Relaxed structures: LiC

In LiC, every C atom was replaced by Si or Ge. Each began in the structure of LiC, and the atoms and the lattice relaxed within its symmetry.

LiC (Immm), relaxed in PBEsol (GPAW):
{"group": "Immm", "cell": {"a": 3.588, "b": 4.831, "c": 5.341}, "sites": [["C", "4g", 0, 0.1302, 0], ["Li", "4j", 0, 0.5, 0.2389]]}

LiSi (Immm), unstable to distortion according to a learned potential, relaxed in PBEsol (GPAW):
{"group": "Immm", "cell": {"a": 4.166, "b": 5.334, "c": 6.566}, "sites": [["Li", "4h", 0, 0.2525, 0.5], ["Si", "4i", 0, 0, 0.1699]]}

LiGe (Immm), unstable to distortion according to a learned potential, relaxed in PBEsol (GPAW):
{"group": "Immm", "cell": {"a": 4.221, "b": 5.399, "c": 6.711}, "sites": [["Ge", "4i", 0, 0, 0.1762], ["Li", "4h", 0, 0.2535, 0.5]]}
